Cubic Eu4CoSn12 from first principles

The starting structure is that of Lu4NiGa12 (Im-3m), with Lu replaced by Eu, Ni replaced by Co, and Ga replaced by Sn.

VASP relaxed the atoms and the lattice in PBE+U, with PBE PAW potentials (Co, Sn_d, Eu), a 520 eV cutoff, Gaussian smearing of 0.1 eV, U = 6 eV on Eu f and 4×4×4 k-points along the computed cell's own vectors. The spins are collinear and spin–orbit coupling is left out, so no moment has an orbital part. An atom's moment is the part within a sphere round it, so the atoms' moments needn't add up to the cell's. In a test, such moments on V to Ni lay typically 0.2 to 0.4 μB from measured ordered moments.

Computing times, on virtual CPUs of a shared server
Method | k-points | Work | Runs | Total CPU time
PBE+U (VASP) | 4×4×4 | 1 cell of 17 atoms, relaxed | 4 | 22 h
A total includes any relaxation, mostly from another method's geometry, and further runs for band edges, spin states, other properties or references, whose cells and meshes can differ.

The PBE+U formation energy is against the pure elements, each relaxed by the same method, and has no fitted corrections. In a test on known compounds, such values lay typically 0.05 eV per atom from measured enthalpies, and over 0.18 in one case of ten. It doesn't show whether the crystal is stable against other compounds.

The crystal is cubic (Im-3m). Its 17-atom cell in fractional coordinates:
a, b, c = 8.414, 8.414, 8.414 Å; α, β, γ = 109.47°, 109.47°, 109.47°
Co 0 0 0
Sn 0.75 0.25 0.5
Sn 0.75 0.5 0.25
Sn 0.5 0.25 0.75
Sn 0.25 0.5 0.75
Sn 0.25 0.75 0.5
Sn 0.5 0.75 0.25
Sn 0.7275 0.7275 0
Sn 0.2725 0 0.2725
Sn 0 0.2725 0.2725
Sn 0.2725 0.2725 0
Sn 0.7275 0 0.7275
Sn 0 0.7275 0.7275
Eu 0 0 0.5
Eu 0 0.5 0
Eu 0.5 0 0
Eu 0.5 0.5 0.5

Spin moments in μB, in the same order of atoms:
PBE+U: 0.90 0.00 0.00 0.00 0.00 0.00 0.00 0.02 0.02 0.02 0.02 0.02 0.02 6.73 6.73 6.73 6.73

Property | Method and value
Net spin moment of the 17-atom cell | PBE+U gives 29.62 μB
Formation energy | PBE+U gives −0.377 eV/atom
Volume | PBE+U gives 26.98 Å³ per atom

In PBE+U the state given has parallel spins, and no gap or one of under 0.1 eV. Its spins started with sizes of 2.5 μB on Co and 7 μB on Eu. The crystal was first relaxed from a start with the spin of Eu opposed to those of the 3d metals, and two other patterns of signs were then tried at that geometry. Both ended with much the same moments as the first. An order that wasn't tried may lie lower. The relaxation kept the symmetry of the atoms and their starting spins. Any distortions of under 0.02 Å were then averaged out.